Relaxed structures: VCo3

In VCo3, a fraction x of the Co atoms was replaced by Ni. Every composition used one cell of 8 atoms with 6 of these sites, and the atoms and the lattice relaxed.

VCo3 (Pm-3m), relaxed in r2SCAN:
{"group": "Pm-3m", "cell": {"a": 3.476}, "sites": [["Co", "3c", 0, 0.5, 0.5], ["V", "1a", 0, 0, 0]]}

V2Co5Ni (I4/mmm), spin-polarized, relaxed in PBEsol:
{"group": "I4/mmm", "cell": {"a": 4.937, "c": 6.877}, "sites": [["Co", "2a", 0, 0, 0], ["Co", "8f", 0.25, 0.25, 0.25], ["Ni", "2b", 0, 0, 0.5], ["V", "4c", 0, 0.5, 0]]}

VCoNi2 (P4/mmm), relaxed in r2SCAN:
{"group": "P4/mmm", "cell": {"a": 3.447, "c": 3.615}, "sites": [["Co", "1c", 0.5, 0.5, 0], ["Ni", "2e", 0, 0.5, 0.5], ["V", "1a", 0, 0, 0]]}

VCoNi2 (P4/mmm), relaxed in PBEsol:
{"group": "P4/mmm", "cell": {"a": 3.439, "c": 3.601}, "sites": [["Co", "1c", 0.5, 0.5, 0], ["Ni", "2e", 0, 0.5, 0.5], ["V", "1a", 0, 0, 0]]}

V2CoNi5 (I4/mmm), spin-polarized, relaxed in PBEsol:
{"group": "I4/mmm", "cell": {"a": 4.909, "c": 7.133}, "sites": [["Co", "2b", 0, 0, 0.5], ["Ni", "2a", 0, 0, 0], ["Ni", "8f", 0.25, 0.25, 0.25], ["V", "4c", 0, 0.5, 0]]}

VNi3 (Pm-3m), spin-polarized, relaxed in PBEsol:
{"group": "Pm-3m", "cell": {"a": 3.515}, "sites": [["Ni", "3c", 0, 0.5, 0.5], ["V", "1a", 0, 0, 0]]}
